Relaxed structures: Na6S2O8FCl

In Na6S2O8FCl, one Na atom in 12 was replaced by Ca, Sr or Pb. All runs used one cell of 36 atoms, in which the atoms and the lattice relaxed.

Ca substituting for Na in Na6S2O8FCl (Fm-3m), 1 in 12, spin-polarized, relaxed in PBEsol (Quantum ESPRESSO):
{"group": "P4mm", "cell": {"a": 7.148, "c": 10.293}, "sites": [["Ca", "1a", 0, 0, 0.7797], ["Cl", "1a", 0, 0, 0.5124], ["Cl", "1b", 0.5, 0.5, 0.0009], ["F", "1a", 0, 0, 0.9919], ["F", "1b", 0.5, 0.5, 0.4988], ["Na", "1a", 0, 0, 0.2263], ["Na", "1b", 0.5, 0.5, 0.2764], ["Na", "1b", 0.5, 0.5, 0.7218], ["Na", "4d", 0.2303, 0.2303, 0.0106], ["Na", "4d", 0.278, 0.278, 0.4947], ["O", "4e", 0, 0.3285, 0.8337], ["O", "4e", 0, 0.3293, 0.1638], ["O", "4f", 0.1708, 0.5, 0.3313], ["O", "4f", 0.171, 0.5, 0.6658], ["S", "2c", 0, 0.5, 0.2481], ["S", "2c", 0, 0.5, 0.7479]]}

Sr substituting for Na in Na6S2O8FCl (Fm-3m), 1 in 12, spin-polarized, relaxed in PBEsol (Quantum ESPRESSO):
{"group": "P4mm", "cell": {"a": 7.208, "c": 10.308}, "sites": [["Cl", "1a", 0, 0, 0.4858], ["Cl", "1b", 0.5, 0.5, 0.0029], ["F", "1a", 0, 0, 0.9949], ["F", "1b", 0.5, 0.5, 0.4993], ["Na", "1a", 0, 0, 0.22], ["Na", "1b", 0.5, 0.5, 0.2759], ["Na", "1b", 0.5, 0.5, 0.7233], ["Na", "4d", 0.2294, 0.2294, 0.0111], ["Na", "4d", 0.2794, 0.2794, 0.4928], ["O", "4e", 0, 0.3306, 0.1649], ["O", "4e", 0, 0.3315, 0.8379], ["O", "4f", 0.1696, 0.5, 0.3321], ["O", "4f", 0.1697, 0.5, 0.6692], ["S", "2c", 0, 0.5, 0.2489], ["S", "2c", 0, 0.5, 0.7515], ["Sr", "1a", 0, 0, 0.7651]]}

Pb substituting for Na in Na6S2O8FCl (Fm-3m), 1 in 12, spin-polarized, relaxed in PBEsol (Quantum ESPRESSO):
{"group": "P4mm", "cell": {"a": 7.203, "c": 10.198}, "sites": [["Cl", "1a", 0, 0, 0.4519], ["Cl", "1b", 0.5, 0.5, 0.0038], ["F", "1a", 0, 0, 0.9847], ["F", "1b", 0.5, 0.5, 0.5033], ["Na", "1a", 0, 0, 0.2035], ["Na", "1b", 0.5, 0.5, 0.2793], ["Na", "1b", 0.5, 0.5, 0.7265], ["Na", "4d", 0.2256, 0.2256, 0.0024], ["Na", "4d", 0.2766, 0.2766, 0.4996], ["O", "4e", 0, 0.3311, 0.1646], ["O", "4e", 0, 0.3338, 0.8476], ["O", "4f", 0.169, 0.5, 0.675], ["O", "4f", 0.1693, 0.5, 0.3343], ["Pb", "1a", 0, 0, 0.7345], ["S", "2c", 0, 0.5, 0.2496], ["S", "2c", 0, 0.5, 0.7596]]}
